Relaxed structures: V8Ga2C3N3

The amount of Fe in V8Ga2C3N3 was varied, by putting it in place of one Ga atom in cells of 48 and 32 atoms. In each cell the atoms and the lattice relaxed.

Fe substituting for Ga in V8Ga2C3N3 (P-3m1), 16.7% Fe, spin-polarized, relaxed in r2SCAN (doubtful):
{"group": "P31m", "cell": {"a": 5.063, "c": 22.362}, "sites": [["C", "1a", 0, 0, 0.1091], ["C", "2b", "1/3", "2/3", 0.1091], ["C", "3c", 0, 0.3344, 0.8906], ["C", "3c", 0, 0.6669, 0], ["Fe", "1a", 0, 0, 0.7482], ["Ga", "2b", "1/3", "2/3", 0.7493], ["Ga", "3c", 0, 0.3333, 0.2506], ["N", "1a", 0, 0, 0.392], ["N", "2b", "1/3", "2/3", 0.3923], ["N", "3c", 0, 0.3382, 0.6088], ["N", "3c", 0, 0.6606, 0.4997], ["V", "1a", 0, 0, 0.5527], ["V", "1a", 0, 0, 0.9448], ["V", "2b", "1/3", "2/3", 0.5567], ["V", "2b", "1/3", "2/3", 0.9449], ["V", "3c", 0, 0.3315, 0.4447], ["V", "3c", 0, 0.3334, 0.0548], ["V", "3c", 0, 0.6665, 0.3462], ["V", "3c", 0, 0.6667, 0.1561], ["V", "3c", 0, 0.6686, 0.8438], ["V", "3c", 0, 0.6844, 0.6543]]}

Fe substituting for Ga in V8Ga2C3N3 (P-3m1), 16.7% Fe, spin-polarized, relaxed in PBEsol:
{"group": "P31m", "cell": {"a": 5.015, "c": 22.107}, "sites": [["C", "1a", 0, 0, 0.1094], ["C", "2b", "1/3", "2/3", 0.1094], ["C", "3c", 0, 0.3351, 0.8899], ["C", "3c", 0, 0.6669, 0.9998], ["Fe", "1a", 0, 0, 0.7486], ["Ga", "2b", "1/3", "2/3", 0.7475], ["Ga", "3c", 0, 0.3333, 0.2523], ["N", "1a", 0, 0, 0.3932], ["N", "2b", "1/3", "2/3", 0.3931], ["N", "3c", 0, 0.3366, 0.6078], ["N", "3c", 0, 0.6677, 0.5003], ["V", "1a", 0, 0, 0.5565], ["V", "1a", 0, 0, 0.9439], ["V", "2b", "1/3", "2/3", 0.5557], ["V", "2b", "1/3", "2/3", 0.9443], ["V", "3c", 0, 0.3334, 0.4441], ["V", "3c", 0, 0.3334, 0.0551], ["V", "3c", 0, 0.6666, 0.3489], ["V", "3c", 0, 0.6667, 0.1571], ["V", "3c", 0, 0.67, 0.8422], ["V", "3c", 0, 0.6731, 0.6519]]}

Fe substituting for Ga in V8Ga2C3N3 (P-3m1), 25% Fe, spin-polarized, relaxed in r2SCAN (doubtful):
32
Lattice="2.9237 0 0 -1.4619 2.532 0 0 0 44.5924" pbc="T T T"
C 0 0 0.034
V 0 1.688 1.264
C 1.462 0.844 2.48
V 0 0 3.548
Fe 0 1.688 5.592
V 0 0 7.669
N 1.462 0.844 8.693
V 0 1.688 9.868
N 0 0 11.114
V 1.462 0.844 12.357
N 0 1.688 13.515
V 0 0 14.537
Ga 1.462 0.844 16.676
V 0 0 18.791
C 0 1.688 19.841
V 1.462 0.844 21.053
C 0 0 22.283
V 0 1.688 23.514
C 1.462 0.844 24.726
V 0 0 25.776
Ga 0 1.688 27.891
V 0 0 30.032
N 1.462 0.844 31.05
V 0 1.688 32.206
N 0 0 33.457
V 1.462 0.844 34.709
N 0 1.688 35.864
V 0 0 36.882
Ga 1.462 0.844 39.024
V 0 0 41.139
C 0 1.688 42.188
V 1.462 0.844 43.407

Fe substituting for Ga in V8Ga2C3N3 (P-3m1), 25% Fe, spin-polarized, relaxed in PBEsol:
32
Lattice="2.8903 0 0 -1.4451 2.503 0 0 0 44.0422" pbc="T T T"
C 0 0 0.104
V 0 1.669 1.334
C 1.445 0.834 2.541
V 0 0 3.622
Fe 0 1.669 5.559
V 0 0 7.495
N 1.445 0.834 8.522
V 0 1.669 9.671
N 0 0 10.914
V 1.445 0.834 12.131
N 0 1.669 13.273
V 0 0 14.253
Ga 1.445 0.834 16.393
V 0 0 18.503
C 0 1.669 19.558
V 1.445 0.834 20.758
C 0 0 21.988
V 0 1.669 23.217
C 1.445 0.834 24.417
V 0 0 25.473
Ga 0 1.669 27.581
V 0 0 29.716
N 1.445 0.834 30.703
V 0 1.669 31.83
N 0 0 33.069
V 1.445 0.834 34.307
N 0 1.669 35.435
V 0 0 36.421
Ga 1.445 0.834 38.556
V 0 0 40.662
C 0 1.669 41.721
V 1.445 0.834 42.928
